Relaxed structures: ScRhZn4

A uniaxial stress strained ScRhZn4 along [001]. Positive strain is tensile. The atoms and the rest of the lattice relaxed, so that the only stress is the imposed one.

ScRhZn4 (F-43m), relaxed in BLYP (SIESTA):
{"group": "F-43m", "cell": {"a": 7.143}, "sites": [["Rh", "4c", 0.25, 0.25, 0.25], ["Sc", "4a", 0, 0, 0], ["Zn", "16e", 0.1244, 0.1244, 0.6244]]}

ScRhZn4 (F-43m), -1.2% uniaxial strain along [001], relaxed in r2SCAN (our DFT code):
{"group": "I-4m2", "cell": {"a": 4.969, "c": 6.923}, "sites": [["Rh", "2d", 0, 0.5, 0.75], ["Sc", "2a", 0, 0, 0], ["Zn", "8i", 0, 0.2494, 0.3765]]}

ScRhZn4 (F-43m), -1.2% uniaxial strain along [001], relaxed in PBEsol (our DFT code):
{"group": "I-4m2", "cell": {"a": 4.942, "c": 6.885}, "sites": [["Rh", "2c", 0, 0.5, 0.25], ["Sc", "2a", 0, 0, 0], ["Zn", "8i", 0, 0.2494, 0.6236]]}

ScRhZn4 (F-43m), -1.2% uniaxial strain along [001], relaxed in BLYP (SIESTA):
{"group": "I-4m2", "cell": {"a": 5.063, "c": 7.058}, "sites": [["Rh", "2d", 0, 0.5, 0.75], ["Sc", "2a", 0, 0, 0], ["Zn", "8i", 0, 0.2495, 0.3761]]}

ScRhZn4 (F-43m), +1.2% uniaxial strain along [001], relaxed in r2SCAN (our DFT code):
{"group": "I-4m2", "cell": {"a": 4.942, "c": 7.091}, "sites": [["Rh", "2d", 0, 0.5, 0.75], ["Sc", "2a", 0, 0, 0], ["Zn", "8i", 0, 0.2478, 0.375]]}

ScRhZn4 (F-43m), +1.2% uniaxial strain along [001], relaxed in PBEsol (our DFT code):
{"group": "I-4m2", "cell": {"a": 4.914, "c": 7.052}, "sites": [["Rh", "2d", 0, 0.5, 0.75], ["Sc", "2a", 0, 0, 0], ["Zn", "8i", 0, 0.2479, 0.375]]}

ScRhZn4 (F-43m), +1.2% uniaxial strain along [001], relaxed in BLYP (SIESTA):
{"group": "I-4m2", "cell": {"a": 5.04, "c": 7.229}, "sites": [["Rh", "2d", 0, 0.5, 0.75], ["Sc", "2a", 0, 0, 0], ["Zn", "8i", 0, 0.2484, 0.3756]]}

ScRhZn4 (F-43m), +2.4% uniaxial strain along [001], relaxed in r2SCAN (our DFT code):
{"group": "I-4m2", "cell": {"a": 4.93, "c": 7.175}, "sites": [["Rh", "2d", 0, 0.5, 0.75], ["Sc", "2a", 0, 0, 0], ["Zn", "8i", 0, 0.247, 0.3742]]}

ScRhZn4 (F-43m), +2.4% uniaxial strain along [001], relaxed in PBEsol (our DFT code):
{"group": "I-4m2", "cell": {"a": 4.902, "c": 7.136}, "sites": [["Rh", "2d", 0, 0.5, 0.75], ["Sc", "2a", 0, 0, 0], ["Zn", "8i", 0, 0.2472, 0.3743]]}

ScRhZn4 (F-43m), +2.4% uniaxial strain along [001], relaxed in BLYP (SIESTA):
{"group": "I-4m2", "cell": {"a": 5.028, "c": 7.315}, "sites": [["Rh", "2d", 0, 0.5, 0.75], ["Sc", "2a", 0, 0, 0], ["Zn", "8i", 0, 0.2472, 0.3745]]}

ScRhZn4 (F-43m), +2.4% uniaxial strain along [001], other dimensions held, relaxed in r2SCAN (our DFT code):
{"group": "I-4m2", "cell": {"a": 4.955, "c": 7.175}, "sites": [["Rh", "2d", 0, 0.5, 0.75], ["Sc", "2a", 0, 0, 0], ["Zn", "8i", 0, 0.2472, 0.3745]]}

ScRhZn4 (F-43m), +2.4% uniaxial strain along [001], other dimensions held, relaxed in PBEsol (our DFT code):
{"group": "I-4m2", "cell": {"a": 4.927, "c": 7.136}, "sites": [["Rh", "2d", 0, 0.5, 0.75], ["Sc", "2a", 0, 0, 0], ["Zn", "8i", 0, 0.2474, 0.3745]]}

ScRhZn4 (F-43m), +2.4% uniaxial strain along [001], other dimensions held, relaxed in BLYP (SIESTA):
{"group": "I-4m2", "cell": {"a": 5.051, "c": 7.315}, "sites": [["Rh", "2d", 0, 0.5, 0.75], ["Sc", "2a", 0, 0, 0], ["Zn", "8i", 0, 0.2475, 0.3745]]}
